BiIn3Se2Te4 (Imm2)

This crystal was derived from BiSb3Se2Te4 (Imm2; itself made from Sb2Te3 by substitution) by replacing Sb by P, then replacing P by In.

Method
The geometry is from r2SCAN (VASP, 450 eV cutoff) under symmetry constraints. Values from PBEsol (GPAW) and the machine-learned potential PET-OMAD-S follow a separate relaxation.

Computing times, on virtual CPUs of a shared server
Method | k-points | One run
r2SCAN (VASP) | 9×9×9 | not given
r2SCAN (GPAW) | 9×9×9 | 54 min on 8 CPUs
PBEsol (GPAW) | 9×9×9 | 12 min on 8 CPUs
SCAN (VASP) | 9×9×9 | not given
PET-OMAD-S | n/a | under 1 s on 1 CPU
One run is the wall time to compute the 10-atom cell from scratch, at fixed geometry with those k-points, plus any analysis of its bands, orbitals and charges, which differs between methods.

A machine-learned potential finds that this structure, once disturbed, distorts and gains at least 19 meV per atom. The density of states is a broadened average over interpolated bands, and can be 20% or more from the value at the Fermi level itself.

Structure
data_BiIn3Se2Te4
_symmetry_space_group_name_H-M 'Imm2'
_symmetry_Int_Tables_number 44
_cell_length_a 4.394
_cell_length_b 6.178
_cell_length_c 21.74
_cell_angle_alpha 90
_cell_angle_beta 90
_cell_angle_gamma 90
loop_
_atom_site_label
_atom_site_fract_x
_atom_site_fract_y
_atom_site_fract_z
Se1 0 0 0.4991
Se2 0.5 0 0.0007
In1 0.5 0 0.4047
In2 0 0.5 0.3066
In3 0.5 0 0.1985
Te1 0 0 0.8984
Te2 0 0 0.1043
Te3 0 0 0.2977
Te4 0 0 0.6981
Bi1 0 0.5 0.0919

Properties
Method | Formation energy (eV/atom) | Volume per atom (Å³) | Bulk modulus (GPa) | Density of states at E_F (states/eV per atom)
r2SCAN | −0.208 | 29.51 | n/a | 0.45
PBEsol | −0.166 | 28.35 | n/a | 0.55
PET-OMAD-S | −0.187 | 28.37 | 47 | n/a

It has no band gap in r2SCAN. With 11×11×11 k-points in place of 9×9×9, r2SCAN gives a density of states at E_F of 0.50 states/eV per atom. Local-orbital revPBE in the program SIESTA disagrees on the volume per atom, giving 31.85 Å³.

Stability
At 0 K, PET-OMAD-S finds it unstable, with imaginary vibration in a supercell of 80 atoms (down to 104i cm⁻¹).